Relaxed structures: TlMnAsI6

One point defect at a time was put into TlMnAsI6: As-on-I antisite; I interstitial. The perfect cell has 27 atoms. Its lattice was held, and the atoms relaxed.

A neutral As-on-I antisite in TlMnAsI6 (P312), 27-atom cell, spin-polarized, relaxed in PBEsol:
27
Lattice="-7.312 0 7.4372 3.656 -6.3324 7.4372 3.656 6.3324 7.4372" pbc="T T T"
I 2.407 -4.074 5.35
I -4.257 0.081 5.526
I 1.952 3.764 5.456
Tl -0.16 0.544 6.968
I 1.415 -2.283 9.439
I -2.602 0.053 9.536
I 4.613 -0.154 9.696
I 1.252 2.189 9.709
I -2.321 4.116 9.658
Mn -3.607 -2.228 11.023
As 0.229 -4.204 11.138
As -3.685 2.06 11.145
Mn 3.461 -2.177 11.179
Mn 0.045 4.24 11.249
As 3.645 2.068 11.275
As 2.206 -3.661 12.542
I -1.246 -2.329 12.64
I -4.546 -0.142 12.765
I 2.623 -0.081 12.886
I -1.457 2.481 12.941
I 2.37 3.944 12.938
Tl -3.564 6.145 14.711
Tl -0.134 0.065 14.934
I 1.231 2.484 16.636
I -2.352 -4.104 16.951
I 4.89 -0.104 17.041
I -2.41 3.97 17.03

A neutral I interstitial in TlMnAsI6 (P312), 27-atom cell, spin-polarized, relaxed in PBEsol:
28
Lattice="-7.312 0 7.4372 3.656 -6.3324 7.4372 3.656 6.3324 7.4372" pbc="T T T"
I -0.667 0.772 3.954
I 2.27 -4.215 5.177
I 1.899 3.808 5.303
I -4.352 -0.08 5.652
Tl -0.117 0.275 7.256
Tl 3.113 -6.141 7.896
I -2.575 0.135 9.508
I 1.193 2.537 9.504
I 1.431 -2.456 9.569
Mn 3.891 -1.99 10.618
Mn -3.739 -2.102 10.943
As -3.721 2.149 11.106
As 3.561 2.101 11.195
Mn -0.038 4.249 11.292
As 0.592 -4.409 11.566
I 2.626 -0.088 12.496
I -1.658 -2.389 12.551
I -4.653 -0.267 12.683
I -1.544 2.323 12.895
I 2.208 3.692 13.035
I 1.535 -3.275 13.884
Tl -0.039 -0.122 14.694
I -2 -3.737 16.392
I 3.756 0.053 16.649
I -2.769 0.224 16.618
I 1.014 2.572 16.722
I -2.351 4.202 16.957
I 1.131 -2.043 17.402

A neutral I interstitial in TlMnAsI6 (P312), 27-atom cell, spin-polarized, relaxed in r2SCAN:
28
Lattice="-7.4463 0 7.6352 3.7231 -6.4487 7.6352 3.7231 6.4487 7.6352" pbc="T T T"
I -0.706 0.752 4.131
I 1.933 3.903 5.389
I -4.404 -0.091 5.769
Tl -0.019 0.167 7.567
I -2.707 -3.799 9.552
I 1.216 2.573 9.749
I 1.482 -2.527 9.843
I -2.585 0.205 9.793
Mn 3.999 -2.01 10.832
Mn -3.808 -2.092 11.247
As -3.775 2.226 11.365
Mn -0.047 4.337 11.512
As 3.624 2.12 11.559
As 0.678 -4.523 11.962
I 2.648 -0.063 12.78
I -1.723 -2.394 12.905
I -4.755 -0.233 13.016
I 5.982 2.127 12.956
I -1.604 2.399 13.2
I 2.266 3.719 13.36
I 1.553 -3.353 14.241
Tl -0.074 -0.045 15.085
Tl 6.857 0.099 15.693
I -2.056 -3.885 16.854
I -2.809 0.25 17.046
I 3.843 0.039 17.076
I -2.386 4.318 17.433
I 1.1 -2.071 17.852
